Relaxed structures: LaYPd2

In LaYPd2, one Pd atom in 16 was replaced by Ni, Ag or Pt. All runs used one cell of 32 atoms, in which the atoms and the lattice relaxed.

LaYPd2 (P4/mmm), relaxed in r2SCAN:
{"group": "P4/mmm", "cell": {"a": 3.55, "c": 7.284}, "sites": [["La", "1a", 0, 0, 0], ["Pd", "2h", 0.5, 0.5, 0.2751], ["Y", "1b", 0, 0, 0.5]]}

LaYPd2 (P4/mmm), relaxed in PBEsol:
{"group": "P4/mmm", "cell": {"a": 3.493, "c": 7.237}, "sites": [["La", "1a", 0, 0, 0], ["Pd", "2h", 0.5, 0.5, 0.2748], ["Y", "1b", 0, 0, 0.5]]}

LaYPd2 (P4/mmm), relaxed in r2SCAN+rVV10:
{"group": "P4/mmm", "cell": {"a": 3.527, "c": 7.264}, "sites": [["La", "1a", 0, 0, 0], ["Pd", "2h", 0.5, 0.5, 0.2749], ["Y", "1b", 0, 0, 0.5]]}

Ni substituting for Pd in LaYPd2 (P4/mmm), 1 in 16, relaxed in r2SCAN:
{"group": "I4mm", "cell": {"a": 10.033, "c": 14.51}, "sites": [["La", "8d", 0, 0.2442, 0.0026], ["La", "8d", 0, 0.2513, 0.4992], ["Ni", "2a", 0, 0, 0.1357], ["Pd", "2a", 0, 0, 0.3613], ["Pd", "2a", 0, 0, 0.6375], ["Pd", "2a", 0, 0, 0.8597], ["Pd", "4b", 0, 0.5, 0.1366], ["Pd", "4b", 0, 0.5, 0.3634], ["Pd", "8c", 0.2491, 0.2491, 0.6376], ["Pd", "8c", 0.2492, 0.2492, 0.3631], ["Y", "8d", 0, 0.247, 0.2484], ["Y", "8d", 0, 0.2512, 0.7507]]}

Ni substituting for Pd in LaYPd2 (P4/mmm), 1 in 16, relaxed in PBEsol:
{"group": "I4mm", "cell": {"a": 9.867, "c": 14.424}, "sites": [["La", "8d", 0, 0.2425, 0.0025], ["La", "8d", 0, 0.2514, 0.4991], ["Ni", "2a", 0, 0, 0.1384], ["Pd", "2a", 0, 0, 0.3614], ["Pd", "2a", 0, 0, 0.6379], ["Pd", "2a", 0, 0, 0.8594], ["Pd", "4b", 0, 0.5, 0.1357], ["Pd", "4b", 0, 0.5, 0.3642], ["Pd", "8c", 0.248, 0.248, 0.6372], ["Pd", "8c", 0.2488, 0.2488, 0.363], ["Y", "8d", 0, 0.2474, 0.2481], ["Y", "8d", 0, 0.2514, 0.7509]]}

Ni substituting for Pd in LaYPd2 (P4/mmm), 1 in 16, relaxed in r2SCAN+rVV10:
{"group": "I4mm", "cell": {"a": 9.967, "c": 14.467}, "sites": [["La", "8d", 0, 0.2436, 0.0026], ["La", "8d", 0, 0.2512, 0.4991], ["Ni", "2a", 0, 0, 0.1367], ["Pd", "2a", 0, 0, 0.3613], ["Pd", "2a", 0, 0, 0.6377], ["Pd", "2a", 0, 0, 0.8593], ["Pd", "4b", 0, 0.5, 0.1361], ["Pd", "4b", 0, 0.5, 0.3638], ["Pd", "8c", 0.2487, 0.2487, 0.6375], ["Pd", "8c", 0.2491, 0.2491, 0.3631], ["Y", "8d", 0, 0.2471, 0.2483], ["Y", "8d", 0, 0.2513, 0.7507]]}

Ag substituting for Pd in LaYPd2 (P4/mmm), 1 in 16, relaxed in r2SCAN:
{"group": "I4mm", "cell": {"a": 10.09, "c": 14.546}, "sites": [["Ag", "2a", 0, 0, 0.1367], ["La", "8d", 0, 0.2477, 0.501], ["La", "8d", 0, 0.2558, 0.9976], ["Pd", "2a", 0, 0, 0.3594], ["Pd", "2a", 0, 0, 0.6372], ["Pd", "2a", 0, 0, 0.8664], ["Pd", "4b", 0, 0.5, 0.1379], ["Pd", "4b", 0, 0.5, 0.362], ["Pd", "8c", 0.2467, 0.2467, 0.1375], ["Pd", "8c", 0.2491, 0.2491, 0.8628], ["Y", "8d", 0, 0.2484, 0.7491], ["Y", "8d", 0, 0.2539, 0.2521]]}

Ag substituting for Pd in LaYPd2 (P4/mmm), 1 in 16, relaxed in PBEsol:
{"group": "I4mm", "cell": {"a": 9.914, "c": 14.483}, "sites": [["Ag", "2a", 0, 0, 0.1354], ["La", "8d", 0, 0.2475, 0.5009], ["La", "8d", 0, 0.2569, 0.9977], ["Pd", "2a", 0, 0, 0.3601], ["Pd", "2a", 0, 0, 0.6369], ["Pd", "2a", 0, 0, 0.8667], ["Pd", "4b", 0, 0.5, 0.1384], ["Pd", "4b", 0, 0.5, 0.3616], ["Pd", "8c", 0.2467, 0.2467, 0.1376], ["Pd", "8c", 0.2488, 0.2488, 0.8628], ["Y", "8d", 0, 0.2484, 0.7491], ["Y", "8d", 0, 0.2534, 0.2522]]}

Ag substituting for Pd in LaYPd2 (P4/mmm), 1 in 16, relaxed in r2SCAN+rVV10:
{"group": "I4mm", "cell": {"a": 10.022, "c": 14.507}, "sites": [["Ag", "2a", 0, 0, 0.1363], ["La", "8d", 0, 0.2477, 0.5009], ["La", "8d", 0, 0.256, 0.9977], ["Pd", "2a", 0, 0, 0.3597], ["Pd", "2a", 0, 0, 0.6371], ["Pd", "2a", 0, 0, 0.8667], ["Pd", "4b", 0, 0.5, 0.138], ["Pd", "4b", 0, 0.5, 0.3619], ["Pd", "8c", 0.2467, 0.2467, 0.1374], ["Pd", "8c", 0.2491, 0.2491, 0.8628], ["Y", "8d", 0, 0.2484, 0.7491], ["Y", "8d", 0, 0.2537, 0.2521]]}

Pt substituting for Pd in LaYPd2 (P4/mmm), 1 in 16, relaxed in r2SCAN:
{"group": "I4mm", "cell": {"a": 10.049, "c": 14.543}, "sites": [["La", "8d", 0, 0.2476, 0.0012], ["La", "8d", 0, 0.2503, 0.4997], ["Pd", "2a", 0, 0, 0.3644], ["Pd", "2a", 0, 0, 0.6378], ["Pd", "2a", 0, 0, 0.8594], ["Pd", "4b", 0, 0.5, 0.1371], ["Pd", "4b", 0, 0.5, 0.363], ["Pd", "8c", 0.2474, 0.2474, 0.6376], ["Pd", "8c", 0.2495, 0.2495, 0.3626], ["Pt", "2a", 0, 0, 0.1359], ["Y", "8d", 0, 0.2483, 0.2492], ["Y", "8d", 0, 0.2507, 0.7504]]}

Pt substituting for Pd in LaYPd2 (P4/mmm), 1 in 16, relaxed in PBEsol:
{"group": "I4mm", "cell": {"a": 9.886, "c": 14.454}, "sites": [["La", "8d", 0, 0.2472, 0.0009], ["La", "8d", 0, 0.2501, 0.4998], ["Pd", "2a", 0, 0, 0.3639], ["Pd", "2a", 0, 0, 0.6381], ["Pd", "2a", 0, 0, 0.8597], ["Pd", "4b", 0, 0.5, 0.1367], ["Pd", "4b", 0, 0.5, 0.3634], ["Pd", "8c", 0.2476, 0.2476, 0.6374], ["Pd", "8c", 0.2495, 0.2495, 0.3627], ["Pt", "2a", 0, 0, 0.1366], ["Y", "8d", 0, 0.2488, 0.2492], ["Y", "8d", 0, 0.2507, 0.7504]]}

Pt substituting for Pd in LaYPd2 (P4/mmm), 1 in 16, relaxed in r2SCAN+rVV10:
{"group": "I4mm", "cell": {"a": 9.983, "c": 14.503}, "sites": [["La", "8d", 0, 0.2476, 0.0011], ["La", "8d", 0, 0.2502, 0.4997], ["Pd", "2a", 0, 0, 0.3641], ["Pd", "2a", 0, 0, 0.6379], ["Pd", "2a", 0, 0, 0.8595], ["Pd", "4b", 0, 0.5, 0.1369], ["Pd", "4b", 0, 0.5, 0.3632], ["Pd", "8c", 0.2476, 0.2476, 0.6375], ["Pd", "8c", 0.2496, 0.2496, 0.3626], ["Pt", "2a", 0, 0, 0.1361], ["Y", "8d", 0, 0.2486, 0.2492], ["Y", "8d", 0, 0.2507, 0.7504]]}
